Mg2PbSnS4 (P2/m)

The starting structure is that of PbS (Fm-3m), with 1/2 of the Pb replaced by Mg and 1/4 of the Pb replaced by Sn in one ordered arrangement.

PBEsol: plane-wave DFT (our DFT code), gave the structure
HSE06: hybrid DFT (our DFT code), relaxed for itself
PET-MAD-S 1.6: machine-learned potential, relaxed for itself

Computing times, on virtual CPUs of a shared AMD EPYC server
Method | k-points | One run
PBEsol (our DFT code) | 4×6×4 | 19 s on 1 CPU
r2SCAN (our DFT code) | 4×6×4 | 40 s on 1 CPU
TASK (VASP) | 4×6×4 | not given
M08-HX (VASP) | 2×4×2 | not given
HSE06 (our DFT code) | 3×4×3 | 50 s on 1 CPU
PET-MAD-S 1.6 | n/a | under 1 s on 1 CPU
One run is the wall time to compute the 8-atom cell from scratch, at fixed geometry with those k-points, plus any analysis of its bands, orbitals and charges, which differs between methods. Semilocal runs correct the energies, forces and stresses of HSE06 (our DFT code) for a coarse k-mesh, and a single run's time leaves them out.

Spin-orbit coupling is left out of the properties listed below, though the crystal holds Pb. The formation energy's elemental references include the S8 molecule. The HSE06 k-mesh is coarse, which can put its gap about 0.1 eV off.

The crystal is monoclinic (P2/m). Its primitive cell in POSCAR format:
Mg2PbSnS4
1.0
6.865 0 0.0488
0 3.8851 0
-2.2424 0 6.3415
Mg S Sn Pb
2 4 1 1
Direct
0 0 0
0 0.5 0.5
0.2173 0 0.7421
0.2146 0.5 0.2353
0.7854 0.5 0.7647
0.7827 0 0.2579
0.5 0.5 0
0.5 0 0.5

Property | PBEsol | HSE06 | PET-MAD-S 1.6
Band gap (eV) | 0.50 | 1.10 | n/a
Formation energy (eV/atom) | −0.943 | −0.955 | −1.080
Volume per atom (Å³) | 21.20 | 21.61 | 21.68
Bulk modulus (GPa) | 68 | n/a | 63
Harmonic-mean hole mass (m_e) | 0.32 | 0.33 | n/a
Shear modulus (GPa) | 35 | n/a | 37

In PBEsol the gap is indirect; the valence edge is mainly S p. M08-HX typically makes a semiconductor's gap 2.1 eV too wide. The hybrid M08-HX in the program VASP disagrees on the band gap, giving 2.88 eV. TASK in the program VASP disagrees on the band gap, giving 1.38 eV.

At 0 K, PBEsol finds no imaginary vibration at the zone centre, though r2SCAN in our DFT code finds it unstable, with imaginary vibration at the zone centre (down to 33i cm⁻¹).